Relaxed structures: Au2Ag7Sn3

In Au2Ag7Sn3, one Au atom in 6 was replaced by Li or Hg. All runs used one cell of 36 atoms, in which the atoms and the lattice relaxed.

Au2Ag7Sn3 (Amm2), relaxed in PBEsol:
{"group": "Amm2", "cell": {"a": 9.481, "b": 3.025, "c": 15.726}, "sites": [["Ag", "2b", 0.5, 0, 0.0006], ["Ag", "2b", 0.5, 0, 0.334], ["Ag", "2b", 0.5, 0, 0.6658], ["Ag", "4c", 0.2631, 0, 0.556], ["Ag", "4c", 0.2642, 0, 0.2219], ["Au", "4c", 0.2616, 0, 0.8894], ["Sn", "2a", 0, 0, 0.3332], ["Sn", "2a", 0, 0, 0.6664], ["Sn", "2a", 0, 0, 0.999]]}

Au2Ag7Sn3 (Amm2), relaxed in HSE06:
{"group": "Amm2", "cell": {"a": 9.664, "b": 3.067, "c": 15.997}, "sites": [["Ag", "2b", 0.5, 0, 0.3351], ["Ag", "2b", 0.5, 0, 0.6652], ["Ag", "2b", 0.5, 0, 0.9998], ["Ag", "4c", 0.2626, 0, 0.5556], ["Ag", "4c", 0.2641, 0, 0.2227], ["Au", "4c", 0.2602, 0, 0.8895], ["Sn", "2a", 0, 0, 0.3332], ["Sn", "2a", 0, 0, 0.6661], ["Sn", "2a", 0, 0, 0.9984]]}

Li substituting for Au in Au2Ag7Sn3 (Amm2), 1 in 6, relaxed in PBEsol:
36
Lattice="0 -9.0965 0 0.0026 -4.5483 7.8705 -9.4396 0 -0.003" pbc="T T T"
Ag -4.702 -9.097 0.012
Sn -0.002 -6.059 0.001
Sn -0.002 -3.038 0.001
Ag -2.499 -4.548 0.837
Ag -6.972 -7.583 0.876
Ag -2.47 -7.594 0.883
Ag -6.928 -4.548 0.88
Ag -6.972 -1.513 0.876
Ag -2.47 -1.502 0.883
Sn -9.41 -10.61 2.634
Sn -9.41 -7.583 2.634
Ag -4.73 -7.583 2.603
Ag -4.695 -4.548 2.621
Sn -0.07 -4.548 2.633
Ag -4.73 -1.514 2.603
Ag -6.941 -9.097 3.53
Ag -2.507 -9.097 3.477
Ag -6.956 -6.05 3.465
Ag -2.485 -6.085 3.49
Ag -6.956 -3.046 3.465
Ag -2.485 -3.012 3.49
Ag -4.724 -6.06 5.239
Ag -4.724 -3.037 5.239
Sn -9.364 -12.129 5.255
Ag -4.685 -9.097 5.287
Sn -0.119 -9.097 5.258
Sn -9.364 -6.064 5.255
Au -2.457 -10.728 6.119
Au -6.993 -10.584 6.124
Au -6.993 -7.609 6.124
Au -2.457 -7.465 6.119
Au -6.928 -4.548 6.144
Li -2.527 -4.548 6.103
Ag -4.711 -10.643 7.86
Ag -4.711 -7.55 7.86
Sn 0.001 -4.548 7.868

Li substituting for Au in Au2Ag7Sn3 (Amm2), 1 in 6, relaxed in HSE06:
36
Lattice="0 -9.2216 0 0.0001 -4.6108 8.0052 -9.6267 0 0" pbc="T T T"
Ag -4.802 -9.222 0.006
Ag -2.546 -4.611 0.85
Ag -7.119 -7.682 0.887
Ag -2.513 -7.704 0.893
Ag -7.07 -4.611 0.886
Ag -7.119 -1.54 0.887
Ag -2.513 -1.518 0.893
Ag -4.823 -7.686 2.641
Ag -4.823 -1.536 2.641
Sn -9.602 -10.755 2.676
Sn -9.602 -7.688 2.676
Ag -4.791 -4.611 2.663
Sn -0.059 -4.611 2.673
Ag -7.099 -6.139 3.537
Ag -7.099 -3.083 3.537
Ag -7.084 -9.222 3.601
Ag -2.556 -9.222 3.557
Ag -2.529 -6.162 3.568
Ag -2.529 -3.06 3.568
Sn -9.547 -12.296 5.347
Ag -4.823 -12.293 5.345
Sn -0.116 -9.222 5.345
Ag -4.823 -6.15 5.345
Sn -9.547 -6.147 5.347
Ag -4.787 -9.222 5.394
Au -2.493 -10.884 6.227
Au -7.158 -10.726 6.235
Au -7.158 -7.717 6.235
Au -2.493 -7.559 6.227
Au -7.076 -4.611 6.249
Li -2.549 -4.611 6.217
Ag -4.806 -10.791 7.981
Sn -0.014 -10.753 7.996
Ag -4.806 -7.652 7.981
Sn -0.014 -7.691 7.996
Sn -9.609 -4.611 7.993

Hg substituting for Au in Au2Ag7Sn3 (Amm2), 1 in 6, relaxed in PBEsol (doubtful: the k-mesh, or the interpolation on it, may be too coarse):
36
Lattice="0 -9.386 0 -0.0248 -4.693 7.7313 -9.4247 0 0.0286" pbc="T T T"
Sn -0.032 -6.254 0.005
Sn -0.032 -3.132 0.005
Ag -4.735 -9.386 0.113
Ag -4.713 -6.249 0.071
Ag -4.713 -3.137 0.071
Ag -6.961 -7.808 0.823
Ag -6.961 -1.578 0.823
Ag -2.475 -7.822 0.871
Ag -6.95 -4.693 0.88
Ag -2.5 -4.693 0.892
Ag -2.475 -1.564 0.871
Sn -9.409 -10.945 2.611
Ag -4.734 -10.946 2.594
Sn -9.409 -7.827 2.611
Ag -4.734 -7.825 2.594
Sn -0.067 -4.693 2.603
Ag -4.695 -4.693 2.658
Ag -6.946 -9.386 3.412
Ag -2.514 -9.386 3.411
Ag -2.483 -6.33 3.433
Ag -6.948 -6.25 3.371
Ag -6.948 -3.136 3.371
Ag -2.483 -3.056 3.433
Sn -9.293 -12.505 5.197
Ag -4.773 -12.373 5.186
Ag -4.721 -9.386 5.214
Sn -0.076 -9.386 5.159
Ag -4.773 -6.399 5.186
Sn -9.293 -6.267 5.197
Au -7.008 -10.877 6.037
Au -2.471 -10.932 6.039
Au -7.008 -7.895 6.037
Au -2.471 -7.84 6.039
Au -6.891 -4.693 5.976
Hg -2.627 -4.693 5.952
Sn -9.408 -4.693 7.75

Hg substituting for Au in Au2Ag7Sn3 (Amm2), 1 in 6, relaxed in HSE06 (doubtful: the k-mesh, or the interpolation on it, may be too coarse):
36
Lattice="0 -9.5679 0 -0.0552 -4.7839 7.8288 -9.6073 0 0.0654" pbc="T T T"
Ag -4.833 -9.568 0.128
Ag -4.814 -6.362 0.101
Ag -4.814 -3.206 0.101
Ag -7.114 -7.967 0.823
Ag -7.114 -1.6 0.823
Ag -2.525 -7.966 0.894
Ag -7.106 -4.784 0.895
Ag -2.545 -4.784 0.93
Ag -2.525 -1.602 0.894
Sn -0.067 -4.784 2.629
Ag -4.833 -11.16 2.651
Sn -9.597 -7.976 2.667
Ag -4.833 -7.976 2.651
Ag -4.795 -4.784 2.731
Sn -9.597 -1.592 2.667
Ag -7.093 -6.379 3.427
Ag -7.093 -3.189 3.427
Ag -7.099 -9.568 3.46
Ag -2.567 -9.568 3.478
Ag -2.526 -6.463 3.518
Ag -2.526 -3.105 3.518
Sn -0.092 -9.568 5.214
Sn -9.46 -12.748 5.295
Ag -4.887 -12.607 5.313
Ag -4.837 -9.568 5.321
Ag -4.887 -6.529 5.313
Sn -9.46 -6.387 5.295
Hg -2.689 -4.784 6.043
Au -7.183 -11.074 6.118
Au -2.532 -11.123 6.146
Au -7.183 -8.062 6.118
Au -2.532 -8.013 6.146
Au -7.064 -4.784 6.054
Sn -0.099 -11.16 7.818
Sn -0.099 -7.976 7.818
Sn -9.652 -4.784 7.872
